Relaxed structures: Cs2KTiF6

One point defect at a time was put into Cs2KTiF6: F vacancy; Cs vacancy; Cu interstitial. The perfect cell has 30 atoms. Its lattice was held, and the atoms relaxed.

Cs2KTiF6 (Fm-3m), spin-polarized, relaxed in PBEsol:
{"group": "Fm-3m", "cell": {"a": 9.05}, "sites": [["Cs", "8c", 0.25, 0.25, 0.25], ["F", "24e", 0, 0, 0.282], ["K", "4a", 0, 0, 0], ["Ti", "4b", 0, 0, 0.5]]}

A neutral F vacancy in Cs2KTiF6 (Fm-3m), 30-atom cell, spin-polarized, relaxed in PBEsol:
29
Lattice="0 4.525 -4.525 0 4.525 4.525 13.575 0 -4.525" pbc="T T T"
F 9.072 4.525 -7.087
F 9.072 1.963 -4.525
K 0.027 4.525 -4.525
Ti 4.467 4.525 -4.525
F 6.528 4.525 -4.525
K 9.05 4.525 -4.525
F 11.637 4.525 -4.525
F 9.072 7.087 -4.525
F 4.474 4.525 -2.557
Cs 2.241 2.262 -2.262
Cs 6.779 2.262 -2.262
Cs 11.348 2.262 -2.262
Cs 2.241 6.787 -2.262
Cs 6.779 6.787 -2.262
Cs 11.348 6.787 -2.262
F 0.009 4.525 -1.987
F 9.072 4.525 -1.963
F 4.474 1.968 0
F 0.009 2.538 0
Ti 0.008 4.525 0
F 1.951 4.525 0
K 4.526 4.525 0
F 7.074 4.525 0
Ti 9.069 4.525 0
F 11.061 4.525 0
F 0.009 6.512 0
F 4.474 7.082 0
F 0.009 4.525 1.987
F 4.474 4.525 2.557

A neutral Cs vacancy in Cs2KTiF6 (Fm-3m), 30-atom cell, spin-polarized, relaxed in PBEsol:
{"group": "I-4m2", "cell": {"a": 6.399, "c": 27.15}, "sites": [["Cs", "2d", 0, 0.5, 0.75], ["Cs", "4f", 0, 0.5, 0.0866], ["Cs", "4f", 0, 0.5, 0.5828], ["F", "4e", 0, 0, 0.0932], ["F", "4e", 0, 0, 0.2337], ["F", "4e", 0, 0, 0.429], ["F", "8g", 0.2166, 0.2166, 0.5], ["F", "16j", 0.2096, 0.2208, 0.8385], ["K", "2a", 0, 0, 0], ["K", "4e", 0, 0, 0.3283], ["Ti", "2b", 0, 0, 0.5], ["Ti", "4e", 0, 0, 0.1646]]}

A neutral Cu interstitial in Cs2KTiF6 (Fm-3m), 30-atom cell, spin-polarized, relaxed in PBEsol:
{"group": "Fmm2", "cell": {"a": 9.05, "b": 27.15, "c": 9.05}, "sites": [["Cs", "8b", 0.25, 0.25, 0.2514], ["Cs", "16e", 0.2405, 0.0904, 0.7502], ["Cu", "4a", 0, 0, 0.75], ["F", "8c", 0, 0.0719, 0.4742], ["F", "8c", 0, 0.0995, 0.0123], ["F", "8c", 0, 0.1702, 0.7851], ["F", "8c", 0, 0.1724, 0.2211], ["F", "8c", 0, 0.2407, 0.9989], ["F", "8d", 0.131, 0, 0.3022], ["F", "8d", 0.2013, 0, 0.5525], ["F", "16e", 0.2183, 0.1706, 0.0026], ["K", "4a", 0, 0, 0.0613], ["K", "8c", 0, 0.1656, 0.5003], ["Ti", "4a", 0, 0, 0.4733], ["Ti", "8c", 0, 0.1698, 0.0039]]}
